Relaxed structures: Mg3PtPd2Zn3

In Mg3PtPd2Zn3, one Zn atom in 9 was replaced by Cd or Sn. All runs used one cell of 27 atoms, in which the atoms and the lattice relaxed.

Mg3PtPd2Zn3 (P-62m), relaxed in HSE06:
{"group": "P-62m", "cell": {"a": 7.542, "c": 2.891}, "sites": [["Mg", "3f", 0, 0.2948, 0], ["Pd", "2c", "1/3", "2/3", 0], ["Pt", "1b", 0, 0, 0.5], ["Zn", "3g", 0, 0.6278, 0.5]]}

Mg3PtPd2Zn3 (P-62m), relaxed in HSE12:
{"group": "P-62m", "cell": {"a": 7.536, "c": 2.889}, "sites": [["Mg", "3f", 0, 0.2949, 0], ["Pd", "2c", "1/3", "2/3", 0], ["Pt", "1b", 0, 0, 0.5], ["Zn", "3g", 0, 0.6279, 0.5]]}

Cd substituting for Zn in Mg3PtPd2Zn3 (P-62m), 1 in 9, relaxed in r2SCAN:
{"group": "Amm2", "cell": {"a": 8.662, "b": 13.071, "c": 7.529}, "sites": [["Cd", "2b", 0.5, 0, 0.6257], ["Mg", "2a", 0, 0, 0.2945], ["Mg", "4c", 0.3302, 0, 0.2944], ["Mg", "4d", 0, 0.1486, 0.8527], ["Mg", "8f", 0.3322, 0.1471, 0.8538], ["Pd", "4d", 0, 0.1663, 0.4996], ["Pd", "8f", 0.3295, 0.1706, 0.4978], ["Pt", "2b", 0.5, 0, 0.0064], ["Pt", "4c", 0.1654, 0, 0.9993], ["Zn", "4c", 0.161, 0, 0.628], ["Zn", "4e", 0.5, 0.1866, 0.1877], ["Zn", "8f", 0.1654, 0.186, 0.1859]]}

Cd substituting for Zn in Mg3PtPd2Zn3 (P-62m), 1 in 9, relaxed in PBEsol:
{"group": "Amm2", "cell": {"a": 8.591, "b": 13.034, "c": 7.509}, "sites": [["Cd", "2b", 0.5, 0, 0.6269], ["Mg", "2a", 0, 0, 0.2957], ["Mg", "4c", 0.3305, 0, 0.2962], ["Mg", "4d", 0, 0.1491, 0.8524], ["Mg", "8f", 0.3323, 0.1475, 0.8527], ["Pd", "4d", 0, 0.1663, 0.4997], ["Pd", "8f", 0.3299, 0.1706, 0.4977], ["Pt", "2b", 0.5, 0, 0.0065], ["Pt", "4c", 0.1656, 0, 0.9996], ["Zn", "4c", 0.1613, 0, 0.6287], ["Zn", "4e", 0.5, 0.1861, 0.187], ["Zn", "8f", 0.1656, 0.1856, 0.1855]]}

Cd substituting for Zn in Mg3PtPd2Zn3 (P-62m), 1 in 9, relaxed in HSE06:
{"group": "Amm2", "cell": {"a": 8.717, "b": 13.138, "c": 7.567}, "sites": [["Cd", "2b", 0.5, 0, 0.6254], ["Mg", "2a", 0, 0, 0.2938], ["Mg", "4c", 0.3305, 0, 0.2938], ["Mg", "4d", 0, 0.1481, 0.8532], ["Mg", "8f", 0.3322, 0.1466, 0.854], ["Pd", "4d", 0, 0.1664, 0.4996], ["Pd", "8f", 0.3298, 0.1707, 0.4978], ["Pt", "2b", 0.5, 0, 0.0058], ["Pt", "4c", 0.1655, 0, 0.9995], ["Zn", "4c", 0.1617, 0, 0.6274], ["Zn", "4e", 0.5, 0.1867, 0.1878], ["Zn", "8f", 0.1655, 0.1862, 0.1862]]}

Cd substituting for Zn in Mg3PtPd2Zn3 (P-62m), 1 in 9, relaxed in HSE12:
{"group": "Amm2", "cell": {"a": 8.71, "b": 13.129, "c": 7.561}, "sites": [["Cd", "2b", 0.5, 0, 0.6255], ["Mg", "2a", 0, 0, 0.294], ["Mg", "4c", 0.3305, 0, 0.2939], ["Mg", "4d", 0, 0.1482, 0.8531], ["Mg", "8f", 0.3321, 0.1466, 0.854], ["Pd", "4d", 0, 0.1664, 0.4996], ["Pd", "8f", 0.3299, 0.1707, 0.4979], ["Pt", "2b", 0.5, 0, 0.0058], ["Pt", "4c", 0.1655, 0, 0.9996], ["Zn", "4c", 0.1618, 0, 0.6274], ["Zn", "4e", 0.5, 0.1866, 0.1878], ["Zn", "8f", 0.1655, 0.1861, 0.1861]]}

Sn substituting for Zn in Mg3PtPd2Zn3 (P-62m), 1 in 9, relaxed in r2SCAN:
{"group": "Amm2", "cell": {"a": 8.698, "b": 13.029, "c": 7.565}, "sites": [["Mg", "2b", 0.5, 0, 0.2947], ["Mg", "4c", 0.1693, 0, 0.287], ["Mg", "4e", 0.5, 0.1484, 0.8519], ["Mg", "8f", 0.1696, 0.1498, 0.8576], ["Pd", "4e", 0.5, 0.167, 0.4999], ["Pd", "8f", 0.1699, 0.1669, 0.499], ["Pt", "2a", 0, 0, 0.9991], ["Pt", "4c", 0.3359, 0, 0.9993], ["Sn", "2a", 0, 0, 0.6276], ["Zn", "4c", 0.3417, 0, 0.628], ["Zn", "4d", 0, 0.1854, 0.1867], ["Zn", "8f", 0.3345, 0.1862, 0.1866]]}

Sn substituting for Zn in Mg3PtPd2Zn3 (P-62m), 1 in 9, relaxed in PBEsol:
{"group": "Amm2", "cell": {"a": 8.62, "b": 13.006, "c": 7.545}, "sites": [["Mg", "2a", 0, 0, 0.2952], ["Mg", "4c", 0.3307, 0, 0.2878], ["Mg", "4d", 0, 0.149, 0.851], ["Mg", "8f", 0.3305, 0.1508, 0.8575], ["Pd", "4d", 0, 0.167, 0.4995], ["Pd", "8f", 0.3303, 0.1664, 0.4997], ["Pt", "2b", 0.5, 0, 0.9985], ["Pt", "4c", 0.1643, 0, 0.9984], ["Sn", "2b", 0.5, 0, 0.6288], ["Zn", "4c", 0.1582, 0, 0.6286], ["Zn", "4e", 0.5, 0.1851, 0.1869], ["Zn", "8f", 0.1655, 0.1857, 0.1861]]}

Sn substituting for Zn in Mg3PtPd2Zn3 (P-62m), 1 in 9, relaxed in HSE06:
{"group": "Amm2", "cell": {"a": 8.74, "b": 13.088, "c": 7.607}, "sites": [["Mg", "2a", 0, 0, 0.2944], ["Mg", "4c", 0.3314, 0, 0.2865], ["Mg", "4d", 0, 0.1481, 0.8532], ["Mg", "8f", 0.3305, 0.1494, 0.8572], ["Pd", "4d", 0, 0.1667, 0.5009], ["Pd", "8f", 0.3312, 0.1666, 0.4986], ["Pt", "2b", 0.5, 0, 0.9982], ["Pt", "4c", 0.1643, 0, 0], ["Sn", "2b", 0.5, 0, 0.6274], ["Zn", "4c", 0.1598, 0, 0.6277], ["Zn", "4e", 0.5, 0.1855, 0.1863], ["Zn", "8f", 0.1658, 0.1865, 0.1869]]}

Sn substituting for Zn in Mg3PtPd2Zn3 (P-62m), 1 in 9, relaxed in HSE12:
{"group": "Amm2", "cell": {"a": 8.732, "b": 13.075, "c": 7.603}, "sites": [["Mg", "2b", 0.5, 0, 0.2947], ["Mg", "4c", 0.1686, 0, 0.2868], ["Mg", "4e", 0.5, 0.1481, 0.8532], ["Mg", "8f", 0.1695, 0.1494, 0.857], ["Pd", "4e", 0.5, 0.1667, 0.501], ["Pd", "8f", 0.1687, 0.1666, 0.4985], ["Pt", "2a", 0, 0, 0.9984], ["Pt", "4c", 0.3356, 0, 0.0003], ["Sn", "2a", 0, 0, 0.6277], ["Zn", "4c", 0.3399, 0, 0.6277], ["Zn", "4d", 0, 0.1854, 0.186], ["Zn", "8f", 0.3342, 0.1865, 0.1868]]}
